Relaxed structures: PdAuSnBi

One point defect at a time was put into PdAuSnBi: Pd vacancy; Au-on-Pd antisite; Pd-on-Au antisite. The perfect cell has 36 atoms. Its lattice was held, and the atoms relaxed.

PdAuSnBi (P3m1), relaxed in r2SCAN:
{"group": "P3m1", "cell": {"a": 4.321, "c": 5.655}, "sites": [["Au", "1a", 0, 0, 0.5065], ["Bi", "1b", "1/3", "2/3", 0.2306], ["Pd", "1a", 0, 0, 0.9939], ["Sn", "1c", "2/3", "1/3", 0.7691]]}

A neutral Pd vacancy in PdAuSnBi (P3m1), 36-atom cell, relaxed in r2SCAN:
{"group": "R3m", "cell": {"a": 12.963, "c": 16.965}, "sites": [["Au", "3a", 0, 0, 0.1518], ["Au", "3a", 0, 0, 0.4987], ["Au", "3a", 0, 0, 0.8296], ["Au", "18c", 0.0015, 0.3302, 0.8322], ["Bi", "9b", 0.1066, 0.2132, 0.923], ["Bi", "9b", 0.1093, 0.2186, 0.2567], ["Bi", "9b", 0.1103, 0.5551, 0.2565], ["Pd", "3a", 0, 0, 0.3366], ["Pd", "3a", 0, 0, 0.6672], ["Pd", "18c", 0.0019, 0.3306, 0.0022], ["Sn", "9b", 0.2215, 0.4431, 0.4072], ["Sn", "9b", 0.2216, 0.4431, 0.7472], ["Sn", "9b", 0.2221, 0.4441, 0.0785]]}

A neutral Pd vacancy in PdAuSnBi (P3m1), 36-atom cell, relaxed in PBEsol:
{"group": "R3m", "cell": {"a": 12.898, "c": 16.761}, "sites": [["Au", "3a", 0, 0, 0.1532], ["Au", "3a", 0, 0, 0.4982], ["Au", "3a", 0, 0, 0.829], ["Au", "18c", 0.0019, 0.3296, 0.8325], ["Bi", "9b", 0.1053, 0.2107, 0.9249], ["Bi", "9b", 0.1096, 0.2193, 0.2559], ["Bi", "9b", 0.1102, 0.5551, 0.2561], ["Pd", "3a", 0, 0, 0.3354], ["Pd", "3a", 0, 0, 0.6664], ["Pd", "18c", 0.0017, 0.3309, 0.0019], ["Sn", "9b", 0.2216, 0.4432, 0.4076], ["Sn", "9b", 0.222, 0.444, 0.0786], ["Sn", "9b", 0.2221, 0.4441, 0.7467]]}

A neutral Au-on-Pd antisite in PdAuSnBi (P3m1), 36-atom cell, relaxed in r2SCAN:
{"group": "R3m", "cell": {"a": 12.963, "c": 16.965}, "sites": [["Au", "3a", 0, 0, 0.0027], ["Au", "3a", 0, 0, 0.1656], ["Au", "3a", 0, 0, 0.4981], ["Au", "3a", 0, 0, 0.8307], ["Au", "18c", 0.0043, 0.3376, 0.1644], ["Bi", "9b", 0.1059, 0.5529, 0.5866], ["Bi", "9b", 0.1107, 0.2215, 0.5911], ["Bi", "9b", 0.111, 0.5555, 0.9234], ["Pd", "3a", 0, 0, 0.3357], ["Pd", "3a", 0, 0, 0.6687], ["Pd", "18c", 0.0003, 0.3327, 0.002], ["Sn", "9b", 0.2191, 0.4382, 0.7464], ["Sn", "9b", 0.2212, 0.1106, 0.4093], ["Sn", "9b", 0.222, 0.4439, 0.4102]]}

A neutral Au-on-Pd antisite in PdAuSnBi (P3m1), 36-atom cell, relaxed in PBEsol:
{"group": "R3m", "cell": {"a": 12.898, "c": 16.761}, "sites": [["Au", "3a", 0, 0, 0.0022], ["Au", "3a", 0, 0, 0.1655], ["Au", "3a", 0, 0, 0.4983], ["Au", "3a", 0, 0, 0.8313], ["Au", "18c", 0.0046, 0.3378, 0.1646], ["Bi", "9b", 0.1057, 0.5528, 0.5863], ["Bi", "9b", 0.1106, 0.2213, 0.5911], ["Bi", "9b", 0.1109, 0.5555, 0.9232], ["Pd", "3a", 0, 0, 0.3352], ["Pd", "3a", 0, 0, 0.6687], ["Pd", "18c", 0.0003, 0.3328, 0.0016], ["Sn", "9b", 0.2192, 0.4384, 0.7467], ["Sn", "9b", 0.221, 0.1105, 0.4094], ["Sn", "9b", 0.222, 0.444, 0.4105]]}

A neutral Pd-on-Au antisite in PdAuSnBi (P3m1), 36-atom cell, relaxed in r2SCAN:
{"group": "R3m", "cell": {"a": 12.963, "c": 16.965}, "sites": [["Au", "3a", 0, 0, 0.4997], ["Au", "3a", 0, 0, 0.8304], ["Au", "18c", 0.0003, 0.3336, 0.1644], ["Bi", "9b", 0.1079, 0.2159, 0.2539], ["Bi", "9b", 0.1101, 0.5551, 0.2579], ["Bi", "9b", 0.1102, 0.5551, 0.5884], ["Pd", "3a", 0, 0, 0.0001], ["Pd", "3a", 0, 0, 0.1648], ["Pd", "3a", 0, 0, 0.3381], ["Pd", "3a", 0, 0, 0.6686], ["Pd", "18c", 0.0015, 0.3339, 0.0018], ["Sn", "9b", 0.2155, 0.1078, 0.0792], ["Sn", "9b", 0.2219, 0.4437, 0.4095], ["Sn", "9b", 0.222, 0.444, 0.0782]]}

A neutral Pd-on-Au antisite in PdAuSnBi (P3m1), 36-atom cell, relaxed in PBEsol:
{"group": "R3m", "cell": {"a": 12.898, "c": 16.761}, "sites": [["Au", "3a", 0, 0, 0.4997], ["Au", "3a", 0, 0, 0.8307], ["Au", "18c", 0.0001, 0.3331, 0.4979], ["Bi", "9b", 0.108, 0.2161, 0.2537], ["Bi", "9b", 0.1101, 0.555, 0.2577], ["Bi", "9b", 0.1105, 0.5552, 0.5886], ["Pd", "3a", 0, 0, 0.0001], ["Pd", "3a", 0, 0, 0.1651], ["Pd", "3a", 0, 0, 0.3375], ["Pd", "3a", 0, 0, 0.6683], ["Pd", "18c", 0.0015, 0.334, 0.0015], ["Sn", "9b", 0.2159, 0.108, 0.0794], ["Sn", "9b", 0.2218, 0.4437, 0.4097], ["Sn", "9b", 0.2221, 0.4441, 0.0782]]}
